Relaxed structures: IrO2

In IrO2, every Ir atom was replaced by Si, Ru or Hf. Each began in the structure of IrO2, and the atoms and the lattice relaxed within its symmetry.

HfO2 (P42/mnm), held on the lattice of IrO2, relaxed in PBE (GPAW):
{"group": "P4_2/mnm", "cell": {"a": 4.524, "c": 3.176}, "sites": [["Hf", "2a", 0, 0, 0], ["O", "4f", 0.1934, 0.8066, 0.5]]}
